Relaxed structures: Na2Li2NpO5

In Na2Li2NpO5, one Na atom in 8 (site 1 of 2) was replaced by Ag, Pt or Pb. All runs used one cell of 40 atoms, in which the atoms and the lattice relaxed.

Ag substituting for Na (site 1 of 2) in Na2Li2NpO5 (Cm), 1 in 8, spin-polarized, relaxed in PBEsol:
40
Lattice="-0.0343 7.2111 -4.4696 -0.0343 7.2111 4.4696 7.2032 -0.0351 -4.4696" pbc="T T T"
Na 4.915 7.815 -6.708
Li 6.303 5.067 -6.642
Li 5.632 2.687 -4.47
O 6.543 5.302 -4.47
Na 4.191 5.865 -4.47
O 1.972 6.637 -4.47
Np 0.043 7.183 -4.47
O 5.38 7.849 -4.47
Li 2.669 8.712 -4.47
Li 5.666 9.863 -4.47
O 3.795 10.63 -4.47
O 6.536 12.511 -4.47
O 5.583 3.037 -2.293
Li 6.303 5.067 -2.297
O 2.947 8.949 -2.259
Na 0.565 9.507 -2.252
O 2.981 1.738 -2.211
Np 3.652 3.587 -2.22
O 1.749 4.306 -2.234
O 4.247 5.489 -2.235
Li 2.017 6.301 -2.237
O 0.064 7.079 -2.216
Na 4.915 7.815 -2.231
O 5.549 10.248 -2.177
Np 3.618 10.798 -2.249
O 1.715 11.517 -2.236
O 4.212 12.7 -2.234
O 0.694 1.861 0
Ag 1.371 4.247 0
Na 4.208 5.877 0
O 2.018 6.788 0
Np 0.054 7.215 0
O 5.384 7.863 0
Li 2.642 8.762 0
O 0.593 9.157 0
O 3.595 10.671 0
Na 1.288 11.432 0
Li 2.017 6.301 2.237
O 0.064 7.079 2.216
Na 0.565 9.507 2.252

Ag substituting for Na (site 1 of 2) in Na2Li2NpO5 (Cm), 1 in 8, spin-polarized, relaxed in r2SCAN:
40
Lattice="-0.0353 7.1999 -4.5031 -0.0353 7.1999 4.5031 7.1843 -0.0362 -4.5031" pbc="T T T"
Na 4.906 7.798 -6.759
Li 6.293 5.067 -6.699
Li 5.613 2.675 -4.503
O 6.503 5.307 -4.503
Na 4.177 5.854 -4.503
O 1.969 6.624 -4.503
Np 0.036 7.17 -4.503
O 5.348 7.852 -4.503
Li 2.687 8.689 -4.503
Li 5.646 9.868 -4.503
O 3.764 10.622 -4.503
O 6.51 12.485 -4.503
O 5.578 3.03 -2.304
O 1.747 4.299 -2.274
Li 6.293 5.067 -2.307
O 4.237 5.49 -2.253
Li 2.017 6.297 -2.26
O 2.939 8.931 -2.273
Na 0.568 9.483 -2.266
Np 3.61 10.783 -2.26
O 4.202 12.69 -2.25
O 2.974 1.731 -2.23
Np 3.645 3.583 -2.243
O 0.058 7.069 -2.235
Na 4.906 7.798 -2.247
O 5.542 10.23 -2.199
O 1.712 11.498 -2.229
O 0.689 1.86 0
Ag 1.335 4.213 0
Na 4.186 5.86 0
O 2.005 6.768 0
Np 0.044 7.214 0
O 5.352 7.849 0
Li 2.653 8.737 0
O 0.596 9.15 0
O 3.599 10.65 0
Na 1.288 11.409 0
O 0.058 7.069 2.235
Li 2.017 6.297 2.26
Na 0.568 9.483 2.266

Pt substituting for Na (site 1 of 2) in Na2Li2NpO5 (Cm), 1 in 8, spin-polarized, relaxed in PBEsol:
40
Lattice="0.1175 7.5199 -4.4342 0.1175 7.5199 4.4342 7.034 0.1147 -4.4342" pbc="T T T"
Li 6.472 5.252 -6.551
Na 4.91 8.226 -6.641
Li 5.665 2.768 -4.434
O 6.802 5.55 -4.434
Na 4.338 6.152 -4.434
O 2.077 6.832 -4.434
O 5.44 8.201 -4.434
Li 2.715 9.268 -4.434
Li 5.864 10.28 -4.434
O 6.611 13.24 -4.434
O 1.658 12.127 -2.384
Li 6.472 5.252 -2.317
Li 2.114 6.54 -2.312
O 3.082 9.541 -2.298
Na 0.76 9.899 -2.273
O 5.54 3.3 -2.2
Np 3.599 3.869 -2.217
O 4.147 5.773 -2.245
O 0.26 7.419 -2.188
Na 4.91 8.226 -2.227
O 5.657 10.82 -2.234
Np 3.717 11.389 -2.218
O 4.265 13.293 -2.189
O 2.965 2.021 -2.137
O 1.541 4.607 -2.051
O 0.635 1.797 0
O 3.521 3.804 0
Pt 1.589 4.585 0
Na 4.231 6.242 0
O 2.262 7.386 0
Np 0.32 7.567 0
O 5.333 8.316 0
Li 2.79 9.278 0
O 0.714 9.611 0
O 3.656 11.239 0
Na 1.388 11.888 0
Np 0.281 14.964 0
O 0.26 7.419 2.188
Li 2.114 6.54 2.312
Na 0.76 9.899 2.273

Pt substituting for Na (site 1 of 2) in Na2Li2NpO5 (Cm), 1 in 8, spin-polarized, relaxed in r2SCAN:
40
Lattice="0.0993 7.5013 -4.4593 0.0993 7.5013 4.4593 7.0424 0.0972 -4.4593" pbc="T T T"
Na 4.904 8.19 -6.676
Li 6.486 5.165 -6.562
Li 5.661 2.761 -4.459
O 6.755 5.534 -4.459
Na 4.321 6.126 -4.459
O 2.043 6.785 -4.459
O 5.437 8.166 -4.459
Li 2.718 9.267 -4.459
Li 5.861 10.278 -4.459
O 6.579 13.196 -4.459
Li 6.486 5.165 -2.356
O 1.605 12.105 -2.396
O 4.12 5.774 -2.258
Li 2.111 6.522 -2.326
O 3.067 9.489 -2.308
Na 0.746 9.869 -2.287
O 5.659 10.775 -2.255
O 2.968 1.987 -2.151
O 5.56 3.273 -2.204
Np 3.596 3.85 -2.237
O 0.252 7.428 -2.172
Na 4.904 8.19 -2.242
Np 3.695 11.351 -2.222
O 4.22 13.275 -2.201
O 1.506 4.603 -2.064
O 0.644 1.776 0
O 3.471 3.781 0
Pt 1.537 4.574 0
Na 4.207 6.209 0
O 2.233 7.364 0
Np 0.301 7.558 0
O 5.324 8.278 0
Li 2.799 9.248 0
O 0.7 9.59 0
O 3.639 11.19 0
Na 1.367 11.868 0
Np 0.242 14.923 0
O 0.252 7.428 2.172
Li 2.111 6.522 2.326
Na 0.746 9.869 2.287

Pb substituting for Na (site 1 of 2) in Na2Li2NpO5 (Cm), 1 in 8, spin-polarized, relaxed in PBEsol:
40
Lattice="-0.0834 7.3248 -4.4988 -0.0834 7.3248 4.4988 7.309 -0.0856 -4.4988" pbc="T T T"
Li 6.291 5.167 -6.82
Na 4.944 7.916 -6.754
Li 5.643 2.586 -4.499
O 3.764 3.47 -4.499
O 6.494 5.46 -4.499
Na 4.194 5.974 -4.499
O 1.941 6.717 -4.499
Np -0.015 7.273 -4.499
O 5.386 8.048 -4.499
Li 2.672 8.784 -4.499
Li 5.611 10.033 -4.499
O 3.629 10.848 -4.499
O 6.523 12.648 -4.499
O 3.065 1.758 -2.271
O 5.7 3.069 -2.264
Np 3.752 3.615 -2.279
O 1.823 4.347 -2.331
O 4.329 5.53 -2.255
Li 1.956 6.372 -2.337
O 0.004 7.195 -2.256
Li 6.291 5.167 -2.177
Na 4.944 7.916 -2.244
O 2.982 9.083 -2.228
Na 0.556 9.597 -2.234
O 5.616 10.394 -2.235
Np 3.668 10.94 -2.219
O 1.74 11.671 -2.168
O 4.245 12.854 -2.244
O 0.73 1.84 0
Pb 1.228 4.306 0
Na 4.214 5.953 0
O 1.898 6.676 0
Np -0.048 7.389 0
O 5.416 7.933 0
Li 2.666 8.9 0
O 0.649 9.261 0
Na 1.205 11.597 0
Na 0.556 9.597 2.234
Li 1.956 6.372 2.337
O 0.004 7.195 2.256
